Relaxed structures: GeBi2Te4

In a sheet of GeBi2Te4, every Ge atom was replaced by Sn or Pb. Each began in the structure of GeBi2Te4, and the atoms and the in-plane lattice relaxed within its symmetry.

A sheet of SnBi2Te4, held on the lattice of GeBi2Te4, relaxed in PBEsol (VASP):
7
Lattice="4.2886 0 0 -2.1443 3.7141 0 0 0 24.0325" pbc="T T F"
Te 0 0 6.323
Bi 0 2.476 8.059
Te 2.144 1.238 10.138
Sn 0 0 12.016
Te 0 2.476 13.895
Bi 2.144 1.238 15.973
Te 0 0 17.71
